Relaxed structures: Cu2Al

The outermost plane of Al on both faces of a (001) film of Cu2Al was replaced by Ag, In or Sn. The film has 12 atoms in its cell. They relaxed, at the in-plane lattice that an earlier step gave it.

A (001) film of Cu2Al, about 11 Å thick, relaxed in PBEsol:
12
Lattice="3.6429 0 0 0 3.6429 0 0 0 22.2898" pbc="T T F"
Al 1.821 0 6.54
Cu 0 1.821 6.615
Cu 0 0 8.372
Cu 1.821 1.821 8.371
Al 1.821 0 10.131
Cu 0 1.821 10.243
Cu 1.821 1.821 12.046
Al 0 0 12.158
Cu 1.821 0 13.918
Cu 0 1.821 13.919
Al 0 0 15.749
Cu 1.821 1.821 15.675

A (001) film of Cu2Al, about 11 Å thick, relaxed in r2SCAN:
12
Lattice="3.6429 0 0 0 3.6429 0 0 0 22.2898" pbc="T T F"
Al 1.821 0 6.521
Cu 0 1.821 6.581
Cu 0 0 8.356
Cu 1.821 1.821 8.358
Al 1.821 0 10.13
Cu 0 1.821 10.242
Cu 1.821 1.821 12.048
Al 0 0 12.16
Cu 1.821 0 13.933
Cu 0 1.821 13.932
Cu 1.821 1.821 15.709
Al 0 0 15.768

A (001) film of Cu2Al, about 11 Å thick, with Ag for the outermost Al, relaxed in PBEsol:
12
Lattice="3.6429 0 0 0 3.6429 0 0 0 22.2098" pbc="T T F"
Ag 1.821 0 6.326
Cu 0 1.821 6.644
Cu 0 0 8.331
Cu 1.821 1.821 8.335
Al 1.821 0 10.076
Cu 0 1.821 10.192
Cu 1.821 1.821 12.018
Al 0 0 12.134
Cu 1.821 0 13.879
Cu 0 1.821 13.875
Cu 1.821 1.821 15.566
Ag 0 0 15.884

A (001) film of Cu2Al, about 11 Å thick, with Ag for the outermost Al, relaxed in r2SCAN:
12
Lattice="3.6429 0 0 0 3.6429 0 0 0 22.2098" pbc="T T F"
Ag 1.821 0 6.272
Cu 0 1.821 6.629
Cu 0 0 8.321
Cu 1.821 1.821 8.326
Al 1.821 0 10.078
Cu 0 1.821 10.189
Cu 1.821 1.821 12.021
Al 0 0 12.132
Cu 1.821 0 13.889
Cu 0 1.821 13.884
Cu 1.821 1.821 15.581
Ag 0 0 15.938

A (001) film of Cu2Al, about 11 Å thick, with In for the outermost Al, relaxed in PBEsol:
12
Lattice="3.6429 0 0 0 3.6429 0 0 0 22.2098" pbc="T T F"
In 1.821 0 6.077
Cu 0 1.821 6.588
Cu 0 0 8.345
Cu 1.821 1.821 8.345
Al 1.821 0 10.094
Cu 0 1.821 10.204
Cu 1.821 1.821 12.006
Al 0 0 12.116
Cu 1.821 0 13.864
Cu 0 1.821 13.865
Cu 1.821 1.821 15.622
In 0 0 16.133

A (001) film of Cu2Al, about 11 Å thick, with In for the outermost Al, relaxed in r2SCAN:
12
Lattice="3.6429 0 0 0 3.6429 0 0 0 22.2098" pbc="T T F"
In 1.821 0 6.037
Cu 0 1.821 6.56
Cu 0 0 8.331
Cu 1.821 1.821 8.331
Al 1.821 0 10.092
Cu 0 1.821 10.2
Cu 1.821 1.821 12.01
Al 0 0 12.118
Cu 1.821 0 13.879
Cu 0 1.821 13.878
Cu 1.821 1.821 15.65
In 0 0 16.173

A (001) film of Cu2Al, about 11 Å thick, with Sn for the outermost Al, relaxed in PBEsol:
12
Lattice="3.6429 0 0 0 3.6429 0 0 0 22.2098" pbc="T T F"
Sn 1.821 0 5.992
Cu 0 1.821 6.646
Cu 0 0 8.336
Cu 1.821 1.821 8.342
Al 1.821 0 10.086
Cu 0 1.821 10.201
Cu 1.821 1.821 12.009
Al 0 0 12.124
Cu 1.821 0 13.873
Cu 0 1.821 13.868
Cu 1.821 1.821 15.564
Sn 0 0 16.217

A (001) film of Cu2Al, about 11 Å thick, with Sn for the outermost Al, relaxed in r2SCAN:
12
Lattice="3.6429 0 0 0 3.6429 0 0 0 22.2098" pbc="T T F"
Sn 1.821 0 5.953
Cu 0 1.821 6.619
Cu 0 0 8.321
Cu 1.821 1.821 8.327
Al 1.821 0 10.086
Cu 0 1.821 10.196
Cu 1.821 1.821 12.014
Al 0 0 12.124
Cu 1.821 0 13.889
Cu 0 1.821 13.883
Cu 1.821 1.821 15.59
Sn 0 0 16.257
